Relaxed structures: YC2

A uniaxial stress strained YC2 along [110]. Positive strain is tensile. The atoms and the rest of the lattice relaxed, so that the only stress is the imposed one.

YC2 (I4/mmm), relaxed in N12 (VASP):
{"group": "I4/mmm", "cell": {"a": 3.626, "c": 6.108}, "sites": [["C", "4e", 0, 0, 0.3953], ["Y", "2a", 0, 0, 0]]}

YC2 (I4/mmm), -2% uniaxial strain along [110], relaxed in PBEsol (our DFT code):
{"group": "Fmmm", "cell": {"a": 5.023, "b": 5.148, "c": 6.155}, "sites": [["C", "8i", 0, 0, 0.3944], ["Y", "4a", 0, 0, 0]]}

YC2 (I4/mmm), -2% uniaxial strain along [110], relaxed in N12 (VASP):
{"group": "Fmmm", "cell": {"a": 5.026, "b": 5.15, "c": 6.114}, "sites": [["C", "8i", 0, 0, 0.3954], ["Y", "4a", 0, 0, 0]]}

YC2 (I4/mmm), -2% uniaxial strain along [110], relaxed in HISS (our DFT code):
{"group": "Fmmm", "cell": {"a": 5.086, "b": 5.214, "c": 6.155}, "sites": [["C", "8i", 0, 0, 0.3963], ["Y", "4a", 0, 0, 0]]}

YC2 (I4/mmm), -1% uniaxial strain along [110], relaxed in PBEsol (our DFT code):
{"group": "Fmmm", "cell": {"a": 5.075, "b": 5.137, "c": 6.152}, "sites": [["C", "8i", 0, 0, 0.3943], ["Y", "4a", 0, 0, 0]]}

YC2 (I4/mmm), -1% uniaxial strain along [110], relaxed in N12 (VASP):
{"group": "Fmmm", "cell": {"a": 5.078, "b": 5.14, "c": 6.111}, "sites": [["C", "8i", 0, 0, 0.3953], ["Y", "4a", 0, 0, 0]]}

YC2 (I4/mmm), -1% uniaxial strain along [110], relaxed in HISS (our DFT code):
{"group": "Fmmm", "cell": {"a": 5.138, "b": 5.201, "c": 6.152}, "sites": [["C", "8i", 0, 0, 0.3962], ["Y", "4a", 0, 0, 0]]}

YC2 (I4/mmm), +1% uniaxial strain along [110], relaxed in PBEsol (our DFT code):
{"group": "Fmmm", "cell": {"a": 5.116, "b": 5.177, "c": 6.147}, "sites": [["C", "8i", 0, 0, 0.3943], ["Y", "4a", 0, 0, 0]]}

YC2 (I4/mmm), +1% uniaxial strain along [110], relaxed in N12 (VASP):
{"group": "Fmmm", "cell": {"a": 5.118, "b": 5.18, "c": 6.106}, "sites": [["C", "8i", 0, 0, 0.3953], ["Y", "4a", 0, 0, 0]]}

YC2 (I4/mmm), +1% uniaxial strain along [110], relaxed in HISS (our DFT code):
{"group": "Fmmm", "cell": {"a": 5.178, "b": 5.241, "c": 6.147}, "sites": [["C", "8i", 0, 0, 0.3962], ["Y", "4a", 0, 0, 0]]}

YC2 (I4/mmm), +2% uniaxial strain along [110], relaxed in PBEsol (our DFT code):
{"group": "Fmmm", "cell": {"a": 5.105, "b": 5.228, "c": 6.145}, "sites": [["C", "8i", 0, 0, 0.3943], ["Y", "4a", 0, 0, 0]]}

YC2 (I4/mmm), +2% uniaxial strain along [110], relaxed in N12 (VASP):
{"group": "Fmmm", "cell": {"a": 5.108, "b": 5.232, "c": 6.104}, "sites": [["C", "8i", 0, 0, 0.3953], ["Y", "4a", 0, 0, 0]]}

YC2 (I4/mmm), +2% uniaxial strain along [110], relaxed in HISS (our DFT code):
{"group": "Fmmm", "cell": {"a": 5.166, "b": 5.293, "c": 6.145}, "sites": [["C", "8i", 0, 0, 0.3961], ["Y", "4a", 0, 0, 0]]}

YC2 (I4/mmm), +2% uniaxial strain along [110], other dimensions held, relaxed in PBEsol (our DFT code):
{"group": "Fmmm", "cell": {"a": 5.126, "b": 5.228, "c": 6.149}, "sites": [["C", "8i", 0, 0, 0.3943], ["Y", "4a", 0, 0, 0]]}

YC2 (I4/mmm), +2% uniaxial strain along [110], other dimensions held, relaxed in N12 (VASP):
{"group": "Fmmm", "cell": {"a": 5.129, "b": 5.232, "c": 6.107}, "sites": [["C", "8i", 0, 0, 0.3953], ["Y", "4a", 0, 0, 0]]}

YC2 (I4/mmm), +2% uniaxial strain along [110], other dimensions held, relaxed in HISS (our DFT code):
{"group": "Fmmm", "cell": {"a": 5.19, "b": 5.293, "c": 6.149}, "sites": [["C", "8i", 0, 0, 0.3962], ["Y", "4a", 0, 0, 0]]}
